Relaxed structures: Ir3Te4

Biaxial strain was applied to Ir3Te4 in the (11-20) plane. Positive strain is tensile. The atoms and the rest of the lattice relaxed, so that the only stress is the imposed one.

Ir3Te4 (R-3m), relaxed in r2SCAN (VASP):
{"group": "R-3m", "cell": {"a": 3.984, "c": 36.477}, "sites": [["Ir", "3a", 0, 0, 0], ["Ir", "6c", 0, 0, 0.1521], ["Te", "6c", 0, 0, 0.2964], ["Te", "6c", 0, 0, 0.4472]]}

Ir3Te4 (R-3m), relaxed in PBEsol (VASP):
{"group": "R-3m", "cell": {"a": 3.97, "c": 35.049}, "sites": [["Ir", "3a", 0, 0, 0], ["Ir", "6c", 0, 0, 0.152], ["Te", "6c", 0, 0, 0.2952], ["Te", "6c", 0, 0, 0.4456]]}

Ir3Te4 (R-3m), -1.6% biaxial strain in the (11-20) plane, relaxed in r2SCAN (VASP):
{"group": "C2/m", "cell": {"a": 6.79, "b": 4.034, "c": 12.179, "beta": 100.71}, "sites": [["Ir", "2a", 0, 0, 0], ["Ir", "4i", 0.1557, 0, 0.4553], ["Te", "4i", 0.0478, 0.5, 0.6602], ["Te", "4i", 0.1996, 0.5, 0.1123]]}

Ir3Te4 (R-3m), -1.6% biaxial strain in the (11-20) plane, relaxed in PBEsol (VASP):
{"group": "C2/m", "cell": {"a": 6.767, "b": 4.021, "c": 11.716, "beta": 101.1}, "sites": [["Ir", "2a", 0, 0, 0], ["Ir", "4i", 0.1544, 0, 0.4552], ["Te", "4i", 0.0495, 0.5, 0.6649], ["Te", "4i", 0.2012, 0.5, 0.1157]]}

Ir3Te4 (R-3m), -0.8% biaxial strain in the (11-20) plane, relaxed in r2SCAN (VASP):
{"group": "C2/m", "cell": {"a": 6.845, "b": 4.009, "c": 12.278, "beta": 100.71}, "sites": [["Ir", "2a", 0, 0, 0], ["Ir", "4i", 0.1538, 0, 0.4559], ["Te", "4i", 0.0502, 0.5, 0.6593], ["Te", "4i", 0.2015, 0.5, 0.1115]]}

Ir3Te4 (R-3m), -0.8% biaxial strain in the (11-20) plane, relaxed in PBEsol (VASP):
{"group": "C2/m", "cell": {"a": 6.822, "b": 3.996, "c": 11.811, "beta": 101.1}, "sites": [["Ir", "2a", 0, 0, 0], ["Ir", "4i", 0.1532, 0, 0.4556], ["Te", "4i", 0.0519, 0.5, 0.664], ["Te", "4i", 0.2029, 0.5, 0.115]]}

Ir3Te4 (R-3m), +0.8% biaxial strain in the (11-20) plane, relaxed in r2SCAN (VASP):
{"group": "C2/m", "cell": {"a": 6.956, "b": 3.957, "c": 12.476, "beta": 100.71}, "sites": [["Ir", "2a", 0, 0, 0], ["Ir", "4i", 0.15, 0, 0.4567], ["Te", "4i", 0.0552, 0.5, 0.6571], ["Te", "4i", 0.206, 0.5, 0.1099]]}

Ir3Te4 (R-3m), +0.8% biaxial strain in the (11-20) plane, relaxed in PBEsol (VASP):
{"group": "C2/m", "cell": {"a": 6.932, "b": 3.945, "c": 12.001, "beta": 101.1}, "sites": [["Ir", "2a", 0, 0, 0], ["Ir", "4i", 0.1508, 0, 0.4563], ["Te", "4i", 0.0569, 0.5, 0.662], ["Te", "4i", 0.2067, 0.5, 0.1135]]}

Ir3Te4 (R-3m), +1.6% biaxial strain in the (11-20) plane, relaxed in r2SCAN (VASP):
{"group": "C2/m", "cell": {"a": 7.011, "b": 3.931, "c": 12.575, "beta": 100.71}, "sites": [["Ir", "2a", 0, 0, 0], ["Ir", "4i", 0.148, 0, 0.457], ["Te", "4i", 0.0575, 0.5, 0.6558], ["Te", "4i", 0.2082, 0.5, 0.1091]]}

Ir3Te4 (R-3m), +1.6% biaxial strain in the (11-20) plane, relaxed in PBEsol (VASP):
{"group": "C2/m", "cell": {"a": 6.987, "b": 3.92, "c": 12.097, "beta": 101.1}, "sites": [["Ir", "2a", 0, 0, 0], ["Ir", "4i", 0.1496, 0, 0.4566], ["Te", "4i", 0.0594, 0.5, 0.6608], ["Te", "4i", 0.2088, 0.5, 0.1127]]}

Ir3Te4 (R-3m), +1.6% biaxial strain in the (11-20) plane, other dimensions held, relaxed in r2SCAN (VASP):
{"group": "C2/m", "cell": {"a": 7.011, "b": 3.984, "c": 12.575, "beta": 100.71}, "sites": [["Ir", "2a", 0, 0, 0], ["Ir", "4i", 0.1507, 0, 0.4583], ["Te", "4i", 0.0548, 0.5, 0.6546], ["Te", "4i", 0.2055, 0.5, 0.1079]]}

Ir3Te4 (R-3m), +1.6% biaxial strain in the (11-20) plane, other dimensions held, relaxed in PBEsol (VASP):
{"group": "C2/m", "cell": {"a": 6.987, "b": 3.97, "c": 12.097, "beta": 101.1}, "sites": [["Ir", "2a", 0, 0, 0], ["Ir", "4i", 0.151, 0, 0.4577], ["Te", "4i", 0.0565, 0.5, 0.6596], ["Te", "4i", 0.2064, 0.5, 0.1115]]}
